Relaxed structures: Pd5InP

One point defect at a time was put into Pd5InP: Pd-on-P antisite; P interstitial. The perfect cell has 28 atoms. Its lattice was held, and the atoms relaxed.

Pd5InP (P4/mmm), relaxed in PBE (VASP):
{"group": "P4/mmm", "cell": {"a": 3.982, "c": 7.021}, "sites": [["In", "1c", 0.5, 0.5, 0], ["P", "1b", 0, 0, 0.5], ["Pd", "1a", 0, 0, 0], ["Pd", "4i", 0, 0.5, 0.2997]]}

A neutral Pd-on-P antisite in Pd5InP (P4/mmm), 28-atom cell, relaxed in PBE (VASP):
{"group": "I4/mmm", "cell": {"a": 7.964, "c": 14.042}, "sites": [["In", "8f", 0.25, 0.25, 0.25], ["P", "2b", 0, 0, 0.5], ["P", "4c", 0, 0.5, 0], ["Pd", "2a", 0, 0, 0], ["Pd", "4d", 0, 0.5, 0.25], ["Pd", "4e", 0, 0, 0.2459], ["Pd", "16n", 0, 0.2463, 0.4001], ["Pd", "16n", 0, 0.2635, 0.1059]]}

A neutral P interstitial in Pd5InP (P4/mmm), 28-atom cell, relaxed in PBE (VASP):
{"group": "I4/mmm", "cell": {"a": 7.964, "c": 14.042}, "sites": [["In", "4d", 0, 0.5, 0.25], ["In", "4e", 0, 0, 0.2481], ["P", "2b", 0, 0, 0.5], ["P", "8h", 0.2408, 0.2408, 0], ["Pd", "8f", 0.25, 0.25, 0.25], ["Pd", "16n", 0, 0.2486, 0.1021], ["Pd", "16n", 0, 0.2547, 0.3992]]}
